Relaxed structures: Sc3In2N5

In Sc3In2N5, every In atom was replaced by Al, Ga or Y. Each began in the structure of Sc3In2N5, and the atoms and the lattice relaxed within its symmetry.

Sc3Ga2N5 (R-3m), relaxed in PBEsol (VASP):
{"group": "R-3m", "cell": {"a": 3.12, "c": 37.28}, "sites": [["Ga", "6c", 0, 0, 0.3993], ["N", "3b", 0, 0, 0.5], ["N", "6c", 0, 0, 0.0976], ["N", "6c", 0, 0, 0.2991], ["Sc", "3a", 0, 0, 0], ["Sc", "6c", 0, 0, 0.2017]]}

Sc3Ga2N5 (R-3m), held on the lattice of Sc3In2N5, relaxed in PBEsol (VASP):
{"group": "R-3m", "cell": {"a": 3.234, "c": 38.908}, "sites": [["Ga", "6c", 0, 0, 0.3994], ["N", "3b", 0, 0, 0.5], ["N", "6c", 0, 0, 0.098], ["N", "6c", 0, 0, 0.2994], ["Sc", "3a", 0, 0, 0], ["Sc", "6c", 0, 0, 0.2015]]}
